Relaxed structures: HfPtPd2

In HfPtPd2, every Pd atom was replaced by Ni, Cu or Au. Each began in the structure of HfPtPd2, and the atoms and the lattice relaxed within its symmetry.

HfPtPd2 (P4/mmm), relaxed in BEEF-vdW (VASP):
{"group": "P4/mmm", "cell": {"a": 4.013, "c": 4.082}, "sites": [["Hf", "1a", 0, 0, 0], ["Pd", "2e", 0, 0.5, 0.5], ["Pt", "1c", 0.5, 0.5, 0]]}

HfPtPd2 (P4/mmm), relaxed in HSE12s (our DFT code):
{"group": "P4/mmm", "cell": {"a": 3.966, "c": 4.018}, "sites": [["Hf", "1a", 0, 0, 0], ["Pd", "2e", 0, 0.5, 0.5], ["Pt", "1c", 0.5, 0.5, 0]]}

HfPtNi2 (P4/mmm), relaxed in PBEsol (our DFT code):
{"group": "P4/mmm", "cell": {"a": 3.83, "c": 3.722}, "sites": [["Hf", "1a", 0, 0, 0], ["Ni", "2e", 0, 0.5, 0.5], ["Pt", "1c", 0.5, 0.5, 0]]}

HfPtNi2 (P4/mmm), relaxed in LDA (GPAW):
{"group": "P4/mmm", "cell": {"a": 3.799, "c": 3.674}, "sites": [["Hf", "1a", 0, 0, 0], ["Ni", "2e", 0, 0.5, 0.5], ["Pt", "1c", 0.5, 0.5, 0]]}

HfPtNi2 (P4/mmm), relaxed in BEEF-vdW (VASP):
{"group": "P4/mmm", "cell": {"a": 3.887, "c": 3.794}, "sites": [["Hf", "1a", 0, 0, 0], ["Ni", "2e", 0, 0.5, 0.5], ["Pt", "1c", 0.5, 0.5, 0]]}

HfPtNi2 (P4/mmm), relaxed in HSE06 (our DFT code):
{"group": "P4/mmm", "cell": {"a": 3.845, "c": 3.743}, "sites": [["Hf", "1a", 0, 0, 0], ["Ni", "2e", 0, 0.5, 0.5], ["Pt", "1c", 0.5, 0.5, 0]]}

HfPtNi2 (P4/mmm), relaxed in HSE12s (our DFT code):
{"group": "P4/mmm", "cell": {"a": 3.841, "c": 3.729}, "sites": [["Hf", "1a", 0, 0, 0], ["Ni", "2e", 0, 0.5, 0.5], ["Pt", "1c", 0.5, 0.5, 0]]}

HfPtCu2 (P4/mmm), relaxed in PBEsol (our DFT code):
{"group": "P4/mmm", "cell": {"a": 3.829, "c": 4.03}, "sites": [["Cu", "2e", 0, 0.5, 0.5], ["Hf", "1a", 0, 0, 0], ["Pt", "1c", 0.5, 0.5, 0]]}

HfPtCu2 (P4/mmm), relaxed in LDA (GPAW):
{"group": "P4/mmm", "cell": {"a": 3.796, "c": 3.982}, "sites": [["Cu", "2e", 0, 0.5, 0.5], ["Hf", "1a", 0, 0, 0], ["Pt", "1c", 0.5, 0.5, 0]]}

HfPtCu2 (P4/mmm), relaxed in BEEF-vdW (VASP):
{"group": "P4/mmm", "cell": {"a": 3.871, "c": 4.182}, "sites": [["Cu", "2e", 0, 0.5, 0.5], ["Hf", "1a", 0, 0, 0], ["Pt", "1c", 0.5, 0.5, 0]]}

HfPtCu2 (P4/mmm), relaxed in HSE06 (our DFT code):
{"group": "P4/mmm", "cell": {"a": 3.826, "c": 4.203}, "sites": [["Cu", "2e", 0, 0.5, 0.5], ["Hf", "1a", 0, 0, 0], ["Pt", "1c", 0.5, 0.5, 0]]}

HfPtCu2 (P4/mmm), relaxed in HSE12s (our DFT code):
{"group": "P4/mmm", "cell": {"a": 3.813, "c": 4.263}, "sites": [["Cu", "2e", 0, 0.5, 0.5], ["Hf", "1a", 0, 0, 0], ["Pt", "1c", 0.5, 0.5, 0]]}

HfPtAu2 (P4/mmm), unstable to distortion according to a learned potential, relaxed in PBEsol (our DFT code):
{"group": "P4/mmm", "cell": {"a": 3.987, "c": 4.357}, "sites": [["Au", "2e", 0, 0.5, 0.5], ["Hf", "1a", 0, 0, 0], ["Pt", "1c", 0.5, 0.5, 0]]}

HfPtAu2 (P4/mmm), unstable to distortion according to a learned potential, relaxed in LDA (GPAW):
{"group": "P4/mmm", "cell": {"a": 3.98, "c": 4.289}, "sites": [["Au", "2e", 0, 0.5, 0.5], ["Hf", "1a", 0, 0, 0], ["Pt", "1c", 0.5, 0.5, 0]]}

HfPtAu2 (P4/mmm), unstable to distortion according to a learned potential, relaxed in BEEF-vdW (VASP):
{"group": "P4/mmm", "cell": {"a": 4.033, "c": 4.524}, "sites": [["Au", "2e", 0, 0.5, 0.5], ["Hf", "1a", 0, 0, 0], ["Pt", "1c", 0.5, 0.5, 0]]}

HfPtAu2 (P4/mmm), unstable to distortion according to a learned potential, relaxed in HSE06 (our DFT code):
{"group": "P4/mmm", "cell": {"a": 3.979, "c": 4.486}, "sites": [["Au", "2e", 0, 0.5, 0.5], ["Hf", "1a", 0, 0, 0], ["Pt", "1c", 0.5, 0.5, 0]]}

HfPtAu2 (P4/mmm), unstable to distortion according to a learned potential, relaxed in HSE12s (our DFT code):
{"group": "P4/mmm", "cell": {"a": 3.953, "c": 4.556}, "sites": [["Au", "2e", 0, 0.5, 0.5], ["Hf", "1a", 0, 0, 0], ["Pt", "1c", 0.5, 0.5, 0]]}

HfPtAu2 (P4/mmm), unstable to distortion according to a learned potential, relaxed in vdW-DF2 (SIESTA) (doubtful: it relaxed to a cell whose proportions differ from the given one's by over 8%):
{"group": "P4/mmm", "cell": {"a": 4.015, "c": 4.978}, "sites": [["Au", "2e", 0, 0.5, 0.5], ["Hf", "1a", 0, 0, 0], ["Pt", "1c", 0.5, 0.5, 0]]}

HfPtNi2 (P4/mmm), held on the lattice of HfPtPd2, spin-polarized, relaxed in r2SCAN (our DFT code):
{"group": "P4/mmm", "cell": {"a": 3.969, "c": 4.029}, "sites": [["Hf", "1a", 0, 0, 0], ["Ni", "2e", 0, 0.5, 0.5], ["Pt", "1c", 0.5, 0.5, 0]]}

HfPtNi2 (P4/mmm), held on the lattice of HfPtPd2, spin-polarized, relaxed in PBEsol (our DFT code):
{"group": "P4/mmm", "cell": {"a": 3.95, "c": 3.996}, "sites": [["Hf", "1a", 0, 0, 0], ["Ni", "2e", 0, 0.5, 0.5], ["Pt", "1c", 0.5, 0.5, 0]]}

HfPtNi2 (P4/mmm), held on the lattice of HfPtPd2, spin-polarized, relaxed in LDA (GPAW):
{"group": "P4/mmm", "cell": {"a": 3.918, "c": 3.96}, "sites": [["Hf", "1a", 0, 0, 0], ["Ni", "2e", 0, 0.5, 0.5], ["Pt", "1c", 0.5, 0.5, 0]]}

HfPtNi2 (P4/mmm), held on the lattice of HfPtPd2, spin-polarized, relaxed in BEEF-vdW (VASP):
{"group": "P4/mmm", "cell": {"a": 4.013, "c": 4.081}, "sites": [["Hf", "1a", 0, 0, 0], ["Ni", "2e", 0, 0.5, 0.5], ["Pt", "1c", 0.5, 0.5, 0]]}

HfPtNi2 (P4/mmm), held on the lattice of HfPtPd2, spin-polarized, relaxed in HSE12s (our DFT code):
{"group": "P4/mmm", "cell": {"a": 3.966, "c": 4.018}, "sites": [["Hf", "1a", 0, 0, 0], ["Ni", "2e", 0, 0.5, 0.5], ["Pt", "1c", 0.5, 0.5, 0]]}
